Mn6BiO8 (Fm-3m)

The starting structure is that of Cu6InO8 (R-3m), with Cu replaced by Mn, and In replaced by Bi.

Method
VASP relaxed the atoms and the lattice in PBE+U, with PBE PAW potentials (O, Mn_pv, Bi), a 520 eV cutoff, Gaussian smearing of 0.05 eV, U = 3.9 eV on Mn d and 4×4×4 k-points along the computed cell's own vectors. r2SCAN was run once at that geometry, with no U, from the same starting spins. The spins are collinear and spin–orbit coupling is left out, so no moment has an orbital part. An atom's moment is the part within a sphere round it, so the atoms' moments needn't add up to the cell's. In a test, such moments on V to Ni lay typically 0.2 to 0.4 μB from measured ordered moments. In a test, a search of spin orders like the one below ended with antiparallel spins for three in four known antiferromagnets, and with parallel ones for seven in eight ferromagnets.

Computing times, on virtual CPUs of a shared Intel Xeon server
Method | k-points | Work | Runs | Total CPU time
PBE+U (VASP) | 4×4×4 | 1 cell of 15 atoms, relaxed | 10 | 1.8 h
r2SCAN (VASP) | 4×4×4 | 1 cell of 15 atoms, fixed geometry | 1 | 20 min
A total includes any relaxation, mostly from another method's geometry, and further runs for band edges, spin states, other properties or references, whose cells and meshes can differ.

In a metal, r2SCAN tends to overstate moments. The PBE+U formation energy is against the pure elements, each relaxed by the same method but with no U on Mn. It includes the fitted corrections of Wang et al. (2021) that the Materials Project uses: −0.687 eV for each O and −1.668 eV for each Mn. In a test on known compounds, such values lay typically 0.05 eV per atom from measured enthalpies, and over 0.18 in one case of ten. It doesn't show whether the crystal is stable against other compounds.

Structure
The crystal is cubic (Fm-3m). Its 15-atom cell in fractional coordinates:
a, b, c = 6.969, 6.969, 6.969 Å; α, β, γ = 60°, 60°, 60°
O 0.8556 0.8556 0.4332
O 0.8556 0.4332 0.8556
O 0.8556 0.8556 0.8556
O 0.1444 0.5668 0.1444
O 0.4332 0.8556 0.8556
O 0.5668 0.1444 0.1444
O 0.1444 0.1444 0.5668
O 0.1444 0.1444 0.1444
Mn 0.5 0 0.5
Mn 0.5 0 0
Mn 0.5 0.5 0
Mn 0 0.5 0
Mn 0 0.5 0.5
Mn 0 0 0.5
Bi 0 0 0

Spin moments in μB, in the same order of atoms:
PBE+U: −0.04 −0.04 −0.04 −0.04 −0.04 −0.04 −0.04 −0.04 4.36 4.40 4.36 4.40 4.36 4.40 0.06
r2SCAN: 0.02 0.02 0.03 0.02 0.02 0.02 0.02 0.03 4.22 4.26 4.22 4.26 4.22 4.26 0.06

Results
Property | Method and value
Net spin moment of the 15-atom cell | PBE+U gives 27.06 μB, r2SCAN gives 26.99 μB
Formation energy | PBE+U gives −1.710 eV/atom
Volume | PBE+U gives 15.96 Å³ per atom

In PBE+U the state given has parallel spins, and no gap or one of under 0.1 eV. Its spins started with sizes of 5 μB on Mn. The crystal was first relaxed from a start with parallel spins, and two other patterns of signs were then tried at that geometry. The first state is the one given. The nearest other had antiparallel spins that don't cancel, with a net moment of 17.82 μB for this cell, and lay 18 meV per atom of Mn above it. An order that wasn't tried may lie lower. The relaxation kept the symmetry of the atoms and their starting spins. Any distortions of under 0.02 Å were then averaged out. The crystal started in the space group R-3m and ended in Fm-3m.